Monoclinic Mo3W5N8 from first principles

This crystal was derived from MoN (P63mc) by replacing 62.5% of the Mo by W in an ordered pattern.

PBE: plane-wave DFT (VASP), gave the structure
PET-OMat-S: machine-learned potential, relaxed for itself

Computing times, on virtual CPUs of a shared server
Method | k-points | One run
PBE (VASP) | 7×7×6 | 4 min on 4 CPUs
r2SCAN (VASP) | 7×7×6 | 5.2 min on 6 CPUs
PET-OMat-S | n/a | under 1 s on 1 CPU
One run is the wall time to compute the 16-atom cell from scratch, at fixed geometry with those k-points, plus any analysis of its bands, orbitals and charges, which differs between methods.

The density of states is a broadened average over interpolated bands, and can be 20% or more from the value at the Fermi level itself.

Property | Method and value
Formation energy (eV/atom) | PBE gives −0.290, PET-OMat-S gives −0.366
Volume per atom (Å³) | PBE gives 10.22, PET-OMat-S gives 10.24
Bulk modulus (GPa) | PET-OMat-S gives 332
Density of states within 0.4 eV of E_F (states/eV per atom) | PBE gives 0.39

It has no band gap in PBE, and the states at the Fermi level are mainly W d and Mo d.

At 0 K, PET-OMat-S finds no imaginary vibration at the zone centre.

The crystal is monoclinic (Cm). Its primitive cell in POSCAR format:
Mo3W5N8
1.0
5.7326 -0.0012 -0.0016
-2.8674 4.9664 0
-0.0016 -0.0009 5.7451
N W Mo
8 5 3
Direct
0.8338 0.1642 0.7474
0.6688 0.8344 0.2509
0.1651 0.3323 0.2468
0.8338 0.6696 0.7474
0.3317 0.1659 0.7477
0.1651 0.8327 0.2468
0.6664 0.3332 0.2213
0.333 0.6665 0.7206
0.5077 0.4895 0.4917
0.0181 0.509 0.9917
0.5077 0.0181 0.4917
0.0049 0.0024 0.4867
0.0019 0.0009 0.9868
0.4905 0.9809 0.9921
0.9812 0.4906 0.4922
0.4905 0.5096 0.9921